Relaxed structures: Y4Si3Ge

In Y4Si3Ge, every Ge atom was replaced by Al or Ga. Each began in the structure of Y4Si3Ge, and the atoms and the lattice relaxed within its symmetry.

Y4Si3Ge (Cm), relaxed in MS1 (VASP):
{"group": "Cm", "cell": {"a": 8.607, "b": 7.719, "c": 5.721, "beta": 112.06}, "sites": [["Ge", "2a", 0.42, 0, 0.1636], ["Si", "2a", 0.4117, 0.5, 0.1475], ["Si", "4b", 0.3347, 0.2538, 0.844], ["Y", "2a", 0.0536, 0.5, 0.7234], ["Y", "2a", 0.0547, 0, 0.7171], ["Y", "4b", 0.1953, 0.2485, 0.2802]]}

Y4Si3Ge (Cm), relaxed in HSE06 (our DFT code):
{"group": "Cm", "cell": {"a": 8.557, "b": 7.708, "c": 5.705, "beta": 112.03}, "sites": [["Ge", "2a", 0.4146, 0, 0.1598], ["Si", "2a", 0.413, 0.5, 0.1511], ["Si", "4b", 0.3359, 0.2539, 0.8433], ["Y", "2a", 0.0547, 0.5, 0.7233], ["Y", "2a", 0.0555, 0, 0.7178], ["Y", "4b", 0.1952, 0.2498, 0.2807]]}

Y4GaSi3 (Cm), relaxed in PBEsol (our DFT code):
{"group": "Cm", "cell": {"a": 8.496, "b": 7.715, "c": 5.679, "beta": 111.95}, "sites": [["Ga", "2a", 0.4133, 0, 0.1549], ["Si", "2a", 0.4122, 0.5, 0.148], ["Si", "4b", 0.3373, 0.2508, 0.8485], ["Y", "2a", 0.0528, 0, 0.7162], ["Y", "2a", 0.0566, 0.5, 0.7215], ["Y", "4b", 0.1953, 0.2499, 0.2812]]}

Y4GaSi3 (Cm), relaxed in MS1 (VASP):
{"group": "Cm", "cell": {"a": 8.628, "b": 7.777, "c": 5.741, "beta": 112.05}, "sites": [["Ga", "2a", 0.4132, 0, 0.1602], ["Si", "2a", 0.4113, 0.5, 0.1436], ["Si", "4b", 0.3379, 0.2509, 0.8493], ["Y", "2a", 0.0535, 0, 0.7154], ["Y", "2a", 0.0566, 0.5, 0.7218], ["Y", "4b", 0.1949, 0.2501, 0.2802]]}
